Ba3ZrNb2O9 (Cmmm)

This crystal was modelled from Ba3ZrTi2O9 (Cm; itself made from BaTiO3 by substitution) by replacing Ti by Nb.

VASP relaxed the cell in r2SCAN, with PBE PAW potentials (O, Zr_sv, Nb_sv, Ba_sv_GW), a 520 eV cutoff, Gaussian smearing of 0.1 eV. A copy was also relaxed with the machine-learned potential SevenNet-0.

Computing times, on virtual CPUs of a shared server
Method | k-points | One run
r2SCAN (VASP) | 6×6×7 | not given
TPSS (Quantum ESPRESSO) | 6×6×7 | 12 min on 16 CPUs
SevenNet-0 | n/a | under 1 s on 1 CPU
One run is the wall time to compute the 15-atom cell from scratch, at fixed geometry with those k-points, plus any analysis of its bands, orbitals and charges, which differs between methods.

The density of states is a broadened average over interpolated bands, and can be 20% or more from the value at the Fermi level itself.

data_Ba3ZrNb2O9
_symmetry_space_group_name_H-M 'Cmmm'
_symmetry_Int_Tables_number 65
_cell_length_a 5.845
_cell_length_b 17.53
_cell_length_c 4.139
_cell_angle_alpha 90
_cell_angle_beta 90
_cell_angle_gamma 90
loop_
_atom_site_label
_atom_site_fract_x
_atom_site_fract_y
_atom_site_fract_z
O1 0.2546 0.0856 0
O2 0 0.3319 0.5
O3 0 0 0.5
O4 0.25 0.25 0
Nb1 0 0.3314 0
Zr1 0 0 0
Ba1 0 0.1672 0.5
Ba2 0 0.5 0.5

At 0 K, SevenNet-0 finds no imaginary vibration in a supercell of 60 atoms.

Property | r2SCAN | SevenNet-0
Formation energy (eV/atom) | −3.320 | −2.944
Volume per atom (Å³) | 14.14 | 14.69
Bulk modulus (GPa) | n/a | 155
Density of states within 0.4 eV of E_F (states/eV per atom) | 0.20 | n/a

It has no band gap in r2SCAN, and the states at the Fermi level are mainly Nb d.